Relaxed structures: VPt2S3Se3

In VPt2S3Se3, every Pt atom was replaced by Ti, Zr, Mo or Hf. Each began in the structure of VPt2S3Se3, and the atoms and the lattice relaxed within its symmetry.

VPt2S3Se3 (P3m1), spin-polarized, relaxed in rVV10:
{"group": "P3m1", "cell": {"a": 3.626, "c": 16.093}, "sites": [["Pt", "1a", 0, 0, 0.6819], ["Pt", "1a", 0, 0, 0.9924], ["S", "1b", "1/3", "2/3", 0.0698], ["S", "1b", "1/3", "2/3", 0.76], ["S", "1c", "2/3", "1/3", 0.9154], ["Se", "1b", "1/3", "2/3", 0.4203], ["Se", "1c", "2/3", "1/3", 0.2371], ["Se", "1c", "2/3", "1/3", 0.5945], ["V", "1a", 0, 0, 0.3285]]}

VPt2S3Se3 (P3m1), spin-polarized, relaxed in r2SCAN+rVV10:
{"group": "P3m1", "cell": {"a": 3.558, "c": 16.187}, "sites": [["Pt", "1a", 0, 0, 0.6815], ["Pt", "1a", 0, 0, 0.9928], ["S", "1b", "1/3", "2/3", 0.0685], ["S", "1b", "1/3", "2/3", 0.758], ["S", "1c", "2/3", "1/3", 0.9174], ["Se", "1b", "1/3", "2/3", 0.419], ["Se", "1c", "2/3", "1/3", 0.238], ["Se", "1c", "2/3", "1/3", 0.5963], ["V", "1a", 0, 0, 0.3284]]}

VZr2S3Se3 (P3m1), spin-polarized, unstable to distortion according to a learned potential, relaxed in rVV10:
{"group": "P3m1", "cell": {"a": 3.657, "c": 17.824}, "sites": [["S", "1b", "1/3", "2/3", 0.0838], ["S", "1b", "1/3", "2/3", 0.7548], ["S", "1c", "2/3", "1/3", 0.9175], ["Se", "1b", "1/3", "2/3", 0.4129], ["Se", "1c", "2/3", "1/3", 0.2481], ["Se", "1c", "2/3", "1/3", 0.5782], ["V", "1a", 0, 0, 0.3305], ["Zr", "1a", 0, 0, 0.0006], ["Zr", "1a", 0, 0, 0.6734]]}

VMo2S3Se3 (P3m1), spin-polarized, unstable to distortion according to a learned potential, relaxed in rVV10:
{"group": "P3m1", "cell": {"a": 3.319, "c": 18.436}, "sites": [["Mo", "1a", 0, 0, 0.6799], ["Mo", "1a", 0, 0, 0.9973], ["S", "1b", "1/3", "2/3", 0.081], ["S", "1b", "1/3", "2/3", 0.7622], ["S", "1c", "2/3", "1/3", 0.9137], ["Se", "1b", "1/3", "2/3", 0.4143], ["Se", "1c", "2/3", "1/3", 0.2402], ["Se", "1c", "2/3", "1/3", 0.5845], ["V", "1a", 0, 0, 0.3271]]}

VHf2S3Se3 (P3m1), spin-polarized, unstable to distortion according to a learned potential, relaxed in rVV10:
{"group": "P3m1", "cell": {"a": 3.633, "c": 17.915}, "sites": [["Hf", "1a", 0, 0, 0.0001], ["Hf", "1a", 0, 0, 0.6737], ["S", "1b", "1/3", "2/3", 0.0823], ["S", "1b", "1/3", "2/3", 0.7543], ["S", "1c", "2/3", "1/3", 0.9181], ["Se", "1b", "1/3", "2/3", 0.4131], ["Se", "1c", "2/3", "1/3", 0.2479], ["Se", "1c", "2/3", "1/3", 0.58], ["V", "1a", 0, 0, 0.3305]]}

VHf2S3Se3 (P3m1), spin-polarized, unstable to distortion according to a learned potential, relaxed in r2SCAN+rVV10:
{"group": "P3m1", "cell": {"a": 3.594, "c": 17.966}, "sites": [["Hf", "1a", 0, 0, 0.0002], ["Hf", "1a", 0, 0, 0.673], ["S", "1b", "1/3", "2/3", 0.0812], ["S", "1b", "1/3", "2/3", 0.7527], ["S", "1c", "2/3", "1/3", 0.9192], ["Se", "1b", "1/3", "2/3", 0.412], ["Se", "1c", "2/3", "1/3", 0.2494], ["Se", "1c", "2/3", "1/3", 0.5815], ["V", "1a", 0, 0, 0.3308]]}

VHf2S3Se3 (P3m1), held on the lattice of VPt2S3Se3, spin-polarized, relaxed in rVV10:
{"group": "P3m1", "cell": {"a": 3.626, "c": 16.093}, "sites": [["Hf", "1a", 0, 0, 0.001], ["Hf", "1a", 0, 0, 0.6737], ["S", "1b", "1/3", "2/3", 0.0906], ["S", "1b", "1/3", "2/3", 0.7608], ["S", "1c", "2/3", "1/3", 0.9122], ["Se", "1b", "1/3", "2/3", 0.4181], ["Se", "1c", "2/3", "1/3", 0.2423], ["Se", "1c", "2/3", "1/3", 0.5715], ["V", "1a", 0, 0, 0.3299]]}
